Relaxed structures: BeSiP2

In BeSiP2, a fraction x of the P atoms was replaced by As. Every composition used one cell of 8 atoms with 4 of these sites, and the atoms and the lattice relaxed.

BeSiP2 (I-42d), relaxed in LDA (VASP):
{"group": "I-42d", "cell": {"a": 5.067, "c": 10.117}, "sites": [["Be", "4a", 0, 0, 0], ["P", "8d", 0.2326, 0.75, 0.125], ["Si", "4b", 0, 0, 0.5]]}

Be2Si2As3P (C2), relaxed in LDA (VASP):
{"group": "C2", "cell": {"a": 11.673, "b": 5.234, "c": 5.227, "beta": 116.45}, "sites": [["As", "2a", 0, 0.1061, 0], ["As", "4c", 0.2499, 0.1258, 0.7726], ["Be", "4c", 0.1217, 0.868, 0.8634], ["P", "2b", 0, 0.6417, 0.5], ["Si", "4c", 0.1231, 0.3823, 0.3793]]}

BeSiAs2 (I-42d), relaxed in PBEsol (our DFT code):
{"group": "I-42d", "cell": {"a": 5.313, "c": 10.617}, "sites": [["As", "8d", 0.2301, 0.75, 0.125], ["Be", "4a", 0, 0, 0], ["Si", "4b", 0, 0, 0.5]]}

BeSiAs2 (I-42d), relaxed in LDA (VASP):
{"group": "I-42d", "cell": {"a": 5.286, "c": 10.568}, "sites": [["As", "8d", 0.2288, 0.75, 0.125], ["Be", "4a", 0, 0, 0], ["Si", "4b", 0, 0, 0.5]]}
